Relaxed structures: Ti3MoAl8

The amount of Ga in Ti3MoAl8 was varied, by putting it in place of one Al atom (site 5 of 8) in cells of 24 and 12 atoms. In each cell the atoms and the lattice relaxed.

Ga substituting for Al (site 5 of 8) in Ti3MoAl8 (Imm2), 6.25% Ga, relaxed in PBEsol (VASP) (doubtful: the cells may differ in a second way, such as a distortion that only some of them made, so their differences needn't come from the stated change):
24
Lattice="3.899 3.9291 0 3.8965 -3.9267 0 -1.9483 1.9633 -12.0127" pbc="T T T"
Al 1.949 0.001 -11.987
Ti 1.951 1.966 -10.147
Ti 5.845 1.965 -10.147
Al 3.904 0.001 -9.955
Al 3.893 3.929 -9.955
Ga 1.949 0.001 -8.1
Al 1.95 3.929 -8.08
Ti 0.001 1.964 -7.883
Ti 3.898 1.965 -7.89
Al 0 0.003 -6.008
Al 3.898 -0.002 -6.008
Al 1.956 1.965 -5.99
Al 5.841 1.965 -5.99
Ti 3.897 -1.963 -4.128
Ti 3.898 1.965 -4.139
Al 1.949 0.001 -3.891
Al 5.847 0.002 -3.89
Al 2.035 1.973 -2.094
Al 5.761 1.957 -2.094
Mo 3.879 -0.134 -1.814
Mo 0.019 0.135 -1.814
Al 3.898 1.965 -0.066
Al 1.949 0.001 -0.024
Al 5.847 0.002 -0.044

Ga substituting for Al (site 5 of 8) in Ti3MoAl8 (Imm2), 12.5% Ga, relaxed in PBEsol (VASP):
12
Lattice="3.8827 0 0 0 3.9221 0 -1.9413 -1.961 12.0316" pbc="T T T"
Ti 0 0 1.879
Al 1.941 1.961 2.063
Ga 0 1.961 3.923
Ti 1.941 0 4.132
Al 0 0 6.027
Al 1.941 1.961 6.009
Ti 1.941 0 7.871
Al 0 1.961 8.127
Al 0 0 9.926
Mo 1.941 1.961 10.224
Al 1.941 0 12.023
Al 0 1.961 12.016

Ga substituting for Al (site 5 of 8) in Ti3MoAl8 (Imm2), 12.5% Ga, relaxed in r2SCAN (VASP):
12
Lattice="3.8935 0 0 0 3.9299 0 -1.9468 -1.965 12.0695" pbc="T T T"
Ti 0 0 1.885
Al 1.947 1.965 2.059
Ga 0 1.965 3.937
Ti 1.947 0 4.144
Al 0 0 6.047
Al 1.947 1.965 6.031
Ti 1.947 0 7.895
Al 0 1.965 8.151
Al 0 0 9.959
Mo 1.947 1.965 10.262
Al 1.947 0 12.063
Al 0 1.965 12.054
